Relaxed structures: Mn3Zn2Al

Films of Mn3Zn2Al with (110) faces were cut to different thicknesses. Each has the bulk's composition, and bare surfaces. The in-plane lattice was held at the bulk's, and all atoms relaxed.

The (110) surface of Mn3Zn2Al (P4/mmm), 3.9 Å film, spin-polarized, relaxed in PBE (Quantum ESPRESSO):
12
Lattice="10.6695 0 0 0 3.8856 0 0 0 14.9392" pbc="T T F"
Al 5.335 0 6.384
Zn 1.826 0 6.535
Zn 8.843 0 6.535
Mn 0 1.943 6.47
Mn 3.634 1.943 6.47
Mn 7.036 1.943 6.47
Zn 1.826 1.943 8.404
Zn 8.843 1.943 8.404
Mn 0 0 8.469
Mn 3.634 0 8.469
Mn 7.036 0 8.469
Al 5.335 1.943 8.556

The (110) surface of Mn3Zn2Al (P4/mmm), 5.8 Å film, spin-polarized, relaxed in PBE (Quantum ESPRESSO):
18
Lattice="10.6695 0 0 0 3.8856 0 0 0 16.8784" pbc="T T F"
Al 5.335 0 6.377
Zn 1.818 0 6.525
Zn 8.852 0 6.525
Mn 3.614 1.943 6.522
Mn 7.056 1.943 6.522
Mn 0 1.943 6.558
Mn 0 0 8.439
Mn 3.64 0 8.439
Mn 7.029 0 8.439
Zn 1.827 1.943 8.439
Al 5.335 1.943 8.439
Zn 8.843 1.943 8.439
Mn 0 1.943 10.321
Zn 1.818 0 10.353
Zn 8.852 0 10.353
Mn 3.614 1.943 10.356
Mn 7.056 1.943 10.356
Al 5.335 0 10.501

The (110) surface of Mn3Zn2Al (P4/mmm), 7.8 Å film, spin-polarized, relaxed in PBE (Quantum ESPRESSO):
24
Lattice="10.6695 0 0 0 3.8856 0 0 0 18.8177" pbc="T T F"
Al 5.335 0 6.396
Zn 1.811 0 6.489
Zn 8.859 0 6.489
Mn 0 1.943 6.497
Mn 3.591 1.943 6.53
Mn 7.078 1.943 6.53
Mn 0 0 8.437
Zn 1.8 1.943 8.439
Al 5.335 1.943 8.42
Zn 8.87 1.943 8.439
Mn 3.605 0 8.453
Mn 7.064 0 8.453
Zn 1.8 0 10.379
Al 5.335 0 10.397
Zn 8.87 0 10.379
Mn 0 1.943 10.381
Mn 3.605 1.943 10.365
Mn 7.064 1.943 10.365
Mn 0 0 12.321
Mn 3.591 0 12.288
Mn 7.078 0 12.288
Zn 1.811 1.943 12.329
Zn 8.859 1.943 12.329
Al 5.335 1.943 12.421
